Relaxed structures: Ni6InSb

In Ni6InSb, every In atom was replaced by Co, Ag or Sn. Each began in the structure of Ni6InSb, and the atoms and the lattice relaxed within its symmetry.

Ni6InSb (P-6m2), relaxed in vdW-DF2 (VASP):
{"group": "P-6m2", "cell": {"a": 5.484, "c": 4.373}, "sites": [["In", "1c", "1/3", "2/3", 0], ["Ni", "3j", 0.3493, 0.1746, 0], ["Ni", "3k", 0.5094, 0.0188, 0.5], ["Sb", "1b", 0, 0, 0.5]]}

Ni6CoSb (P-6m2), spin-polarized, relaxed in PBEsol (our DFT code):
{"group": "P-6m2", "cell": {"a": 5.066, "c": 4.118}, "sites": [["Co", "1c", "1/3", "2/3", 0], ["Ni", "3j", 0.3479, 0.1739, 0], ["Ni", "3k", 0.005, 0.5025, 0.5], ["Sb", "1b", 0, 0, 0.5]]}

Ni6CoSb (P-6m2), spin-polarized, relaxed in LDA (VASP):
{"group": "P-6m2", "cell": {"a": 5.018, "c": 4.076}, "sites": [["Co", "1c", "1/3", "2/3", 0], ["Ni", "3j", 0.3486, 0.1743, 0], ["Ni", "3k", 0.0058, 0.5029, 0.5], ["Sb", "1b", 0, 0, 0.5]]}

Ni6CoSb (P-6m2), spin-polarized, relaxed in HSE06 (our DFT code):
{"group": "P-6m2", "cell": {"a": 5.117, "c": 4.234}, "sites": [["Co", "1c", "1/3", "2/3", 0], ["Ni", "3j", 0.3465, 0.1733, 0], ["Ni", "3k", 0.0015, 0.5007, 0.5], ["Sb", "1b", 0, 0, 0.5]]}

Ni6AgSb (P-6m2), spin-polarized, relaxed in PBEsol (our DFT code):
{"group": "P-6m2", "cell": {"a": 5.188, "c": 4.171}, "sites": [["Ag", "1c", "1/3", "2/3", 0], ["Ni", "3j", 0.3489, 0.1744, 0], ["Ni", "3k", 0.506, 0.0119, 0.5], ["Sb", "1b", 0, 0, 0.5]]}

Ni6AgSb (P-6m2), spin-polarized, relaxed in LDA (VASP) (doubtful):
{"group": "P-6m2", "cell": {"a": 5.138, "c": 4.13}, "sites": [["Ag", "1c", "1/3", "2/3", 0], ["Ni", "3j", 0.3493, 0.1746, 0], ["Ni", "3k", 0.5057, 0.0114, 0.5], ["Sb", "1b", 0, 0, 0.5]]}

Ni6AgSb (P-6m2), spin-polarized, relaxed in HSE06 (our DFT code) (doubtful):
{"group": "P-6m2", "cell": {"a": 5.36, "c": 4.29}, "sites": [["Ag", "1c", "1/3", "2/3", 0], ["Ni", "3j", 0.3308, 0.1654, 0], ["Ni", "3k", 0.5096, 0.0192, 0.5], ["Sb", "1b", 0, 0, 0.5]]}

Ni6SnSb (P-6m2), relaxed in LDA (VASP):
{"group": "P-6m2", "cell": {"a": 5.176, "c": 4.172}, "sites": [["Ni", "3j", 0.344, 0.172, 0], ["Ni", "3k", 0.5067, 0.0133, 0.5], ["Sb", "1b", 0, 0, 0.5], ["Sn", "1c", "1/3", "2/3", 0]]}

Ni6SnSb (P-6m2), relaxed in vdW-DF2 (VASP):
{"group": "P-6m2", "cell": {"a": 5.47, "c": 4.394}, "sites": [["Ni", "3j", 0.3465, 0.1732, 0], ["Ni", "3k", 0.5073, 0.0146, 0.5], ["Sb", "1b", 0, 0, 0.5], ["Sn", "1c", "1/3", "2/3", 0]]}

Ni6AgSb (P-6m2), held on the lattice of Ni6InSb, spin-polarized, relaxed in r2SCAN (our DFT code):
{"group": "P-6m2", "cell": {"a": 5.246, "c": 4.205}, "sites": [["Ag", "1c", "1/3", "2/3", 0], ["Ni", "3j", 0.3513, 0.1757, 0], ["Ni", "3k", 0.5081, 0.0162, 0.5], ["Sb", "1b", 0, 0, 0.5]]}

Ni6AgSb (P-6m2), held on the lattice of Ni6InSb, spin-polarized, relaxed in PBEsol (our DFT code):
{"group": "P-6m2", "cell": {"a": 5.23, "c": 4.19}, "sites": [["Ag", "1c", "1/3", "2/3", 0], ["Ni", "3j", 0.3496, 0.1748, 0], ["Ni", "3k", 0.5064, 0.0129, 0.5], ["Sb", "1b", 0, 0, 0.5]]}

Ni6AgSb (P-6m2), held on the lattice of Ni6InSb, spin-polarized, relaxed in LDA (VASP):
{"group": "P-6m2", "cell": {"a": 5.181, "c": 4.152}, "sites": [["Ag", "1c", "1/3", "2/3", 0], ["Ni", "3j", 0.3501, 0.175, 0], ["Ni", "3k", 0.5061, 0.0122, 0.5], ["Sb", "1b", 0, 0, 0.5]]}

Ni6AgSb (P-6m2), held on the lattice of Ni6InSb, spin-polarized, relaxed in HSE06 (our DFT code) (doubtful):
{"group": "P-6m2", "cell": {"a": 5.228, "c": 4.216}, "sites": [["Ag", "1c", "1/3", "2/3", 0], ["Ni", "3j", 0.3344, 0.1672, 0], ["Ni", "3k", 0.5074, 0.0147, 0.5], ["Sb", "1b", 0, 0, 0.5]]}
